Ti2RuNiSb2 (I-42d)

The starting structure is a calculated one from the Open Quantum Materials Database.

r2SCAN: meta-GGA DFT (our DFT code), gave the structure
HSE06: hybrid DFT (VASP), at the r2SCAN geometry
PBEsol: plane-wave DFT (our DFT code), relaxed for itself
SevenNet-l3i5: machine-learned potential, relaxed for itself

Computing times, on virtual CPUs of a shared AMD EPYC server
Method | k-points | One run
r2SCAN (our DFT code) | 5×5×5 | 78 s on 1 CPU
r2SCAN (VASP) | 5×5×5 | not given
PBEsol (our DFT code) | 5×5×5 | 64 s on 1 CPU
r2SCAN+rVV10 (our DFT code) | 5×5×5 | 69 s on 1 CPU
TASK (VASP) | 5×5×5 | not given
HISS (our DFT code) | 3×3×3 | 77 s on 2 CPUs
HSE06 (VASP) | 3×3×3 | not given
SevenNet-l3i5 | n/a | under 1 s on 1 CPU
One run is the wall time to compute the 12-atom cell from scratch, at fixed geometry with those k-points, plus any analysis of its bands, orbitals and charges, which differs between methods.

The properties listed below are for a state with no moment on Ni. Spin-orbit coupling is left out of the properties listed below, though the crystal holds Sb.

Property | Method and value
Band gap (eV) | r2SCAN gives 0.48, HSE06 gives 0.77, PBEsol gives 0.38
Formation energy (eV/atom) | r2SCAN gives −0.704, PBEsol gives −0.631, SevenNet-l3i5 gives −0.620
Volume per atom (Å³) | r2SCAN gives 18.12, PBEsol gives 17.78, SevenNet-l3i5 gives 18.39
Bulk modulus (GPa) | PBEsol gives 151, SevenNet-l3i5 gives 129
Harmonic-mean electron mass (m_e) | r2SCAN gives 0.991, PBEsol gives 0.985
Harmonic-mean hole mass (m_e) | r2SCAN gives 0.71, PBEsol gives 0.76
Shear modulus (GPa) | PBEsol gives 66, SevenNet-l3i5 gives 42

In r2SCAN the gap is indirect; the valence edge is mainly Ti d; the conduction edge is mainly Ti d and Ni d.

At 0 K, PBEsol finds no imaginary vibration at the zone centre.

The crystal is tetragonal (I-42d). Its primitive cell in POSCAR format:
Ti2RuNiSb2
1.0
-3.0096 3.0096 6.0013
3.0096 -3.0096 6.0013
3.0096 3.0096 -6.0013
Ti Ni Ru Sb
4 2 2 4
Direct
0.6204 0.625 0.4954
0.375 0.8704 0.9954
0.1296 0.125 0.5046
0.875 0.3796 0.0046
0.75 0.25 0.5
0 0 0
0.25 0.75 0.5
0.5 0.5 0
0.1128 0.625 0.9878
0.375 0.3628 0.4878
0.6372 0.125 0.0122
0.875 0.8872 0.5122